Relaxed structures: Nb4N5

The amount of Na in Nb4N5 was varied, by putting it in place of one Nb atom in cells of 36 and 9 atoms. In each cell the atoms and the lattice relaxed.

Nb4N5 (I4/m), relaxed in HSEsol (our DFT code):
{"group": "I4/m", "cell": {"a": 6.793, "c": 4.239}, "sites": [["N", "2a", 0, 0, 0], ["N", "8h", 0.0919, 0.3071, 0.5], ["Nb", "8h", 0.1052, 0.2841, 0]]}

Nb4N5 (I4/m), relaxed in WC (SIESTA):
{"group": "I4/m", "cell": {"a": 6.853, "c": 4.279}, "sites": [["N", "2a", 0, 0, 0], ["N", "8h", 0.0925, 0.3056, 0.5], ["Nb", "8h", 0.1045, 0.2848, 0]]}

Na substituting for Nb in Nb4N5 (I4/m), 6.25% Na, relaxed in r2SCAN (our DFT code):
36
Lattice="-0.0052 -6.8871 -4.2791 -0.0052 -6.8871 4.2791 -6.9325 -0.0052 4.2791" pbc="T T T"
N -0.661 -4.741 -2.174
N -2.156 -7.52 -2.132
Nb -0.664 -11.995 0
N -1.337 -9.651 0
N -4.139 -8.278 0
Nb -2.023 -7.587 0
N -0.046 -6.873 0
Na -4.924 -6.181 0
N -2.766 -5.514 0
Nb -0.677 -4.894 0
N -1.281 -2.767 0
Nb -2.729 -5.41 2.031
Nb -5.439 -11.008 2.149
Nb -1.554 -9.594 2.107
Nb -4.192 -8.346 2.101
N -2.156 -7.52 2.132
Nb -5.434 -4.121 2.13
N -3.47 -3.454 2.127
Nb -2.735 -12.297 2.248
N -3.475 -10.341 2.152
N -6.323 -8.99 2.157
N -4.688 -6.194 2.237
N -0.661 -4.741 2.174
Nb -1.549 -2.707 2.172
Nb -4.187 -1.459 2.178
N -5.704 -10.954 4.279
Nb -6.218 -8.849 4.279
N -4.178 -8.228 4.279
Nb -2.146 -7.706 4.279
N -0.167 -6.938 4.279
Nb -5.033 -6.156 4.279
N -2.69 -5.613 4.279
N -5.516 -4.119 4.279
Nb -6.112 -2.095 4.279
N -4.688 -6.194 6.321
N -6.323 -8.99 6.401

Na substituting for Nb in Nb4N5 (I4/m), 6.25% Na, relaxed in PBEsol (our DFT code):
36
Lattice="-0.0045 -6.8212 -4.2653 -0.0045 -6.8212 4.2653 -6.871 -0.0045 4.2653" pbc="T T T"
N -0.643 -4.721 -2.154
N -2.121 -7.449 -2.127
Nb -0.664 -11.826 0
N -1.343 -9.588 0
N -4.098 -8.213 0
Nb -2.025 -7.525 0
N -0.038 -6.803 0
Na -4.875 -6.119 0
N -2.725 -5.46 0
Nb -0.658 -4.84 0
N -1.297 -2.747 0
Nb -2.707 -5.355 2.045
Nb -5.407 -10.922 2.134
N -3.447 -10.237 2.143
Nb -1.512 -9.508 2.103
N -6.263 -8.886 2.146
Nb -4.158 -8.25 2.106
N -2.121 -7.449 2.127
Nb -5.402 -4.101 2.132
N -3.443 -3.415 2.122
Nb -2.711 -12.177 2.221
N -4.671 -6.147 2.208
N -0.643 -4.721 2.154
Nb -1.508 -2.686 2.162
Nb -4.154 -1.429 2.159
N -5.645 -10.846 4.265
Nb -6.173 -8.761 4.265
N -4.132 -8.176 4.265
Nb -2.105 -7.613 4.265
N -0.159 -6.868 4.265
Nb -4.947 -6.1 4.265
N -2.712 -5.539 4.265
N -5.444 -4.071 4.265
Nb -6.082 -2.056 4.265
N -4.671 -6.147 6.323
N -6.263 -8.886 6.385

Na substituting for Nb in Nb4N5 (I4/m), 6.25% Na, relaxed in HSE06 (our DFT code):
36
Lattice="-0.0022 -6.8475 -4.2571 -0.0022 -6.8475 4.2571 -6.8891 -0.0022 4.2571" pbc="T T T"
N -0.658 -4.713 -2.168
N -2.135 -7.472 -2.121
Nb -0.659 -11.925 0
N -1.324 -9.59 0
N -4.106 -8.229 0
Nb -2.007 -7.538 0
N -0.043 -6.839 0
Na -4.899 -6.142 0
N -2.761 -5.474 0
Nb -0.672 -4.869 0
N -1.274 -2.752 0
Nb -2.703 -5.39 2.007
Nb -5.401 -10.934 2.124
N -3.446 -10.287 2.144
Nb -1.545 -9.53 2.104
N -6.285 -8.938 2.148
Nb -4.159 -8.305 2.094
N -2.135 -7.472 2.121
Nb -5.399 -4.086 2.133
N -3.444 -3.439 2.114
Nb -2.706 -12.238 2.25
N -4.652 -6.156 2.231
N -0.658 -4.713 2.168
Nb -1.543 -2.683 2.153
Nb -4.157 -1.457 2.164
N -5.669 -10.88 4.257
Nb -6.176 -8.797 4.257
N -4.149 -8.179 4.257
Nb -2.131 -7.661 4.257
N -0.171 -6.891 4.257
Nb -5 -6.115 4.257
N -2.665 -5.577 4.257
N -5.466 -4.093 4.257
Nb -6.062 -2.091 4.257
N -4.652 -6.156 6.284
N -6.285 -8.938 6.366

Na substituting for Nb in Nb4N5 (I4/m), 6.25% Na, relaxed in HSEsol (our DFT code):
36
Lattice="-0.003 -6.8032 -4.2384 -0.003 -6.8032 4.2384 -6.8465 -0.003 4.2384" pbc="T T T"
N -0.65 -4.69 -2.155
N -2.119 -7.423 -2.113
Nb -0.653 -11.831 0
N -1.32 -9.542 0
N -4.08 -8.176 0
Nb -2.003 -7.494 0
N -0.042 -6.792 0
Na -4.865 -6.101 0
N -2.738 -5.439 0
Nb -0.662 -4.835 0
N -1.27 -2.736 0
Nb -2.69 -5.352 2.007
Nb -5.374 -10.874 2.112
N -3.43 -10.218 2.132
Nb -1.53 -9.471 2.095
N -6.247 -8.877 2.138
Nb -4.136 -8.245 2.087
N -2.119 -7.423 2.113
Nb -5.371 -4.071 2.127
N -3.427 -3.415 2.106
Nb -1.527 -2.668 2.144
Nb -2.693 -12.155 2.232
N -4.633 -6.123 2.21
N -0.65 -4.69 2.155
Nb -4.133 -1.442 2.151
N -5.633 -10.813 4.238
Nb -6.141 -8.736 4.238
N -4.121 -8.135 4.238
Nb -2.115 -7.609 4.238
N -0.167 -6.848 4.238
Nb -4.956 -6.078 4.238
N -2.664 -5.535 4.238
N -5.427 -4.062 4.238
Nb -6.031 -2.068 4.238
N -6.247 -8.877 6.339
N -4.633 -6.123 6.266

Na substituting for Nb in Nb4N5 (I4/m), 25% Na, relaxed in r2SCAN (our DFT code):
9
Lattice="0 0 -4.1152 -3.6757 -3.7284 2.0576 -3.6487 3.7005 -2.0576" pbc="T T T"
Na -5.124 0.625 -4.115
N -2.612 1.368 -4.115
Nb -4.235 -1.982 -2.058
N -2.61 -0.625 -2.058
N -4.893 1.254 -2.058
Nb -3.076 1.743 -2.058
N -3.666 3.625 -2.058
N -4.353 -1.559 0
Nb -2.376 -0.861 0

Na substituting for Nb in Nb4N5 (I4/m), 25% Na, relaxed in PBEsol (our DFT code):
9
Lattice="0 0 -4.1308 -3.6226 -3.6649 2.0654 -3.6042 3.6455 -2.0654" pbc="T T T"
Na -5.056 0.647 -4.131
N -2.605 1.36 -4.131
Nb -4.195 -1.914 -2.065
N -2.54 -0.605 -2.065
N -4.838 1.195 -2.065
Nb -3.004 1.693 -2.065
N -3.65 3.573 -2.065
N -4.305 -1.535 0
Nb -2.318 -0.847 0

Na substituting for Nb in Nb4N5 (I4/m), 25% Na, relaxed in HSE06 (our DFT code):
9
Lattice="0 0 -4.0786 -3.6556 -3.7386 2.0393 -3.6354 3.7172 -2.0393" pbc="T T T"
Na -5.097 0.613 -4.079
N -2.593 1.375 -4.079
Nb -4.203 -2.001 -2.039
N -2.615 -0.615 -2.039
N -4.871 1.286 -2.039
Nb -3.071 1.762 -2.039
N -3.655 3.636 -2.039
N -4.33 -1.569 0
Nb -2.365 -0.856 0

Na substituting for Nb in Nb4N5 (I4/m), 25% Na, relaxed in HSEsol (our DFT code):
9
Lattice="0 0 -4.0867 -3.6153 -3.668 2.0433 -3.5993 3.651 -2.0433" pbc="T T T"
Na -5.052 0.632 -4.087
N -2.585 1.357 -4.087
Nb -4.171 -1.931 -2.043
N -2.551 -0.601 -2.043
N -4.823 1.22 -2.043
Nb -3.02 1.706 -2.043
N -3.642 3.574 -2.043
N -4.293 -1.53 0
Nb -2.321 -0.844 0

Na substituting for Nb in Nb4N5 (I4/m), 25% Na, relaxed in WC (SIESTA):
9
Lattice="0 0 -4.1622 -3.6308 -3.642 2.0811 -3.6173 3.6277 -2.0811" pbc="T T T"
Na -5.075 0.663 -4.162
N -2.623 1.36 -4.162
Nb -4.214 -1.874 -2.081
N -2.519 -0.606 -2.081
N -4.856 1.154 -2.081
Nb -3.014 1.678 -2.081
N -3.674 3.559 -2.081
N -4.317 -1.517 0
Nb -2.318 -0.845 0
